Relaxed structures: La4Ni3O8

Hydrostatic pressure was applied to La4Ni3O8. The atoms and the lattice relaxed at each pressure.

La4Ni3O8 (I4/mmm), relaxed in r2SCAN (VASP):
{"group": "I4/mmm", "cell": {"a": 3.934, "c": 26.243}, "sites": [["La", "4e", 0, 0, 0.2992], ["La", "4e", 0, 0, 0.434], ["Ni", "2a", 0, 0, 0], ["Ni", "4e", 0, 0, 0.1244], ["O", "4c", 0, 0.5, 0], ["O", "4d", 0, 0.5, 0.25], ["O", "8g", 0, 0.5, 0.1258]]}

La4Ni3O8 (I4/mmm), at 2 GPa, relaxed in r2SCAN (VASP):
{"group": "I4/mmm", "cell": {"a": 3.92, "c": 26.088}, "sites": [["La", "4e", 0, 0, 0.2993], ["La", "4e", 0, 0, 0.434], ["Ni", "2a", 0, 0, 0], ["Ni", "4e", 0, 0, 0.1244], ["O", "4c", 0, 0.5, 0], ["O", "4d", 0, 0.5, 0.25], ["O", "8g", 0, 0.5, 0.1259]]}

La4Ni3O8 (I4/mmm), at 2 GPa, relaxed in PBEsol (VASP):
{"group": "I4/mmm", "cell": {"a": 3.884, "c": 25.891}, "sites": [["La", "4e", 0, 0, 0.2995], ["La", "4e", 0, 0, 0.4341], ["Ni", "2a", 0, 0, 0], ["Ni", "4e", 0, 0, 0.1228], ["O", "4c", 0, 0.5, 0], ["O", "4d", 0, 0.5, 0.25], ["O", "8g", 0, 0.5, 0.1263]]}

La4Ni3O8 (I4/mmm), at 4 GPa, relaxed in r2SCAN (VASP):
{"group": "I4/mmm", "cell": {"a": 3.906, "c": 25.944}, "sites": [["La", "4e", 0, 0, 0.2995], ["La", "4e", 0, 0, 0.434], ["Ni", "2a", 0, 0, 0], ["Ni", "4e", 0, 0, 0.1245], ["O", "4c", 0, 0.5, 0], ["O", "4d", 0, 0.5, 0.25], ["O", "8g", 0, 0.5, 0.1261]]}

La4Ni3O8 (I4/mmm), at 4 GPa, relaxed in PBEsol (VASP):
{"group": "I4/mmm", "cell": {"a": 3.872, "c": 25.747}, "sites": [["La", "4e", 0, 0, 0.2997], ["La", "4e", 0, 0, 0.4342], ["Ni", "2a", 0, 0, 0], ["Ni", "4e", 0, 0, 0.1228], ["O", "4c", 0, 0.5, 0], ["O", "4d", 0, 0.5, 0.25], ["O", "8g", 0, 0.5, 0.1264]]}

La4Ni3O8 (I4/mmm), at 6 GPa, relaxed in r2SCAN (VASP):
{"group": "I4/mmm", "cell": {"a": 3.894, "c": 25.806}, "sites": [["La", "4e", 0, 0, 0.2996], ["La", "4e", 0, 0, 0.4341], ["Ni", "2a", 0, 0, 0], ["Ni", "4e", 0, 0, 0.1245], ["O", "4c", 0, 0.5, 0], ["O", "4d", 0, 0.5, 0.25], ["O", "8g", 0, 0.5, 0.1262]]}

La4Ni3O8 (I4/mmm), at 6 GPa, relaxed in PBEsol (VASP):
{"group": "I4/mmm", "cell": {"a": 3.86, "c": 25.611}, "sites": [["La", "4e", 0, 0, 0.2998], ["La", "4e", 0, 0, 0.4342], ["Ni", "2a", 0, 0, 0], ["Ni", "4e", 0, 0, 0.1228], ["O", "4c", 0, 0.5, 0], ["O", "4d", 0, 0.5, 0.25], ["O", "8g", 0, 0.5, 0.1265]]}

La4Ni3O8 (I4/mmm), at 8 GPa, relaxed in r2SCAN (VASP):
{"group": "I4/mmm", "cell": {"a": 3.882, "c": 25.675}, "sites": [["La", "4e", 0, 0, 0.2997], ["La", "4e", 0, 0, 0.4341], ["Ni", "2a", 0, 0, 0], ["Ni", "4e", 0, 0, 0.1246], ["O", "4c", 0, 0.5, 0], ["O", "4d", 0, 0.5, 0.25], ["O", "8g", 0, 0.5, 0.1263]]}

La4Ni3O8 (I4/mmm), at 8 GPa, relaxed in PBEsol (VASP):
{"group": "I4/mmm", "cell": {"a": 3.849, "c": 25.483}, "sites": [["La", "4e", 0, 0, 0.2999], ["La", "4e", 0, 0, 0.4342], ["Ni", "2a", 0, 0, 0], ["Ni", "4e", 0, 0, 0.1229], ["O", "4c", 0, 0.5, 0], ["O", "4d", 0, 0.5, 0.25], ["O", "8g", 0, 0.5, 0.1266]]}
